Hexagonal V3Cu3Sn2 from first principles

V3Cu3Sn2 was built from Mn3Sn (P63/mmc) by making a 1 + 1 superlattice of Mn and Cu (0001) planes, then replacing Mn by V.

How was it computed?
Quantum ESPRESSO relaxed the cell in PBE, with GBRV 1.5 ultrasoft PBE pseudopotentials, cutoffs of 60 Ry for the orbitals and 480 Ry for the density, and Gaussian smearing of 0.1 eV. A copy was also relaxed with the machine-learned potential MACE-MPA-0.

Computing times, on virtual CPUs of a shared server
Method | k-points | One run
PBE (Quantum ESPRESSO) | 8×8×8 | 2.5 min on 8 CPUs
MACE-MPA-0 | n/a | under 1 s on 1 CPU
One run is the wall time to compute the 8-atom cell from scratch, at fixed geometry with those k-points, plus any analysis of its bands, orbitals and charges, which differs between methods.

The density of states is a broadened average over interpolated bands, and can be 20% or more from the value at the Fermi level itself.

Where are the atoms?
The crystal is hexagonal (P-6m2). Its primitive cell in extended XYZ format, in Å:
8
Lattice="0 0 4.5506 5.5769 0 0 2.7884 4.8297 0" pbc="T T T"
Cu 5.577 1.466 3.413
Cu 7.095 4.097 3.413
Cu 4.058 4.097 3.413
V 2.788 3.408 1.138
V 1.232 0.711 1.138
V 4.345 0.711 1.138
Sn 5.577 3.22 1.138
Sn 2.788 1.61 3.413

What does the calculation predict?
Method | Formation energy (eV/atom) | Volume per atom (Å³) | Bulk modulus (GPa) | Density of states at E_F (states/eV per atom)
PBE | 0.070 | 15.32 | n/a | 0.79
MACE-MPA-0 | 0.053 | 15.17 | 111 | n/a

It has no band gap in PBE, and the states at the Fermi level are mainly V d.

What is known of its stability?
At 0 K, MACE-MPA-0 finds no imaginary vibration in a supercell of 64 atoms. In PBE it is unstable against its elements.